K2Ta2Se3S (P3m1)

K2Ta2Se3S was built from Li2Ta2Se3S (P3m1) by replacing Li by K.

The geometry is from PBEsol (VASP, 520 eV cutoff) under symmetry constraints. Values from the hybrid HSE06 (VASP), the machine-learned potential PET-OMat-S and r2SCAN (GPAW) follow a separate relaxation.

Computing times, on virtual CPUs of a shared Intel Xeon server
Method | k-points | One run
PBEsol (VASP) | 8×8×2 | not given
r2SCAN (GPAW) | 8×8×2 | 4 min on 2 CPUs
MS-B86bl (VASP) | 8×8×2 | not given
DD-r2SCANH (VASP) | 5×5×1 | not given
HSE06 (VASP) | 4×4×1 | not given
PET-OMat-S | n/a | under 1 s on 1 CPU
One run is the wall time to compute the 8-atom cell from scratch, at fixed geometry with those k-points, plus any analysis of its bands, orbitals and charges, which differs between methods. One run of DD-r2SCANH (VASP) leaves out the run for its permittivity. Semilocal runs correct the energies, forces and stresses of HSE06 (VASP) for a coarse k-mesh, and a single run's time leaves them out.

The formation energy's elemental references include the S8 molecule. The HSE06 k-mesh is coarse, which can put its gap about 0.05 eV off.

Property | PBEsol | HSE06 | PET-OMat-S | r2SCAN
Band gap (eV) | 0.69 | 1.12 | n/a | 0.87
Formation energy (eV/atom) | −1.018 | −1.101 | −0.951 | n/a
Volume per atom (Å³) | 21.36 | 21.70 | 22.30 | 21.89
Bulk modulus (GPa) | 70 | n/a | 64 | 71
Harmonic-mean electron mass (m_e) | 0.691 | n/a | n/a | n/a
Harmonic-mean hole mass (m_e) | 0.50 | n/a | n/a | n/a
Shear modulus (GPa) | 45 | n/a | 39 | 46
Debye temperature from elasticity (K) | 305 | n/a | 284 | 308
Highest TO phonon at Γ (cm⁻¹) | 366 | n/a | 350 | 364

In PBEsol the gap is indirect; the valence edge is mainly Ta d.

At 0 K, PBEsol finds no imaginary vibration at the zone centre.

data_K2Ta2Se3S
_symmetry_space_group_name_H-M 'P3m1'
_symmetry_Int_Tables_number 156
_cell_length_a 3.507
_cell_length_b 3.507
_cell_length_c 16.04
_cell_angle_alpha 90
_cell_angle_beta 90
_cell_angle_gamma 120
loop_
_atom_site_label
_atom_site_fract_x
_atom_site_fract_y
_atom_site_fract_z
K1 0 0 0.9978
K2 0 0 0.4897
S1 0.6667 0.3333 0.1416
Se1 0.3333 0.6667 0.6411
Se2 0.3333 0.6667 0.8447
Se3 0.6667 0.3333 0.3366
Ta1 0 0 0.2342
Ta2 0 0 0.7429